Relaxed structures: La2Ru2I

In La2Ru2I, every Ru atom was replaced by Al or Ir. Each began in the structure of La2Ru2I, and the atoms and the lattice relaxed within its symmetry.

La2Ru2I (P63/mmc), unstable to distortion according to a learned potential, relaxed in PBE (VASP):
{"group": "P6_3/mmc", "cell": {"a": 4.338, "c": 17.942}, "sites": [["I", "2c", "1/3", "2/3", 0.25], ["La", "4e", 0, 0, 0.1051], ["Ru", "4f", "1/3", "2/3", 0.5012]]}

La2Al2I (P63/mmc), relaxed in PBE (VASP):
{"group": "P6_3/mmc", "cell": {"a": 4.398, "c": 17.712}, "sites": [["Al", "4f", "1/3", "2/3", 0.5062], ["I", "2c", "1/3", "2/3", 0.25], ["La", "4e", 0, 0, 0.1191]]}

La2Al2I (P63/mmc), held on the lattice of La2Ru2I, relaxed in PBE (VASP):
{"group": "P6_3/mmc", "cell": {"a": 4.338, "c": 17.943}, "sites": [["Al", "4f", "1/3", "2/3", 0.5059], ["I", "2c", "1/3", "2/3", 0.25], ["La", "4e", 0, 0, 0.1187]]}
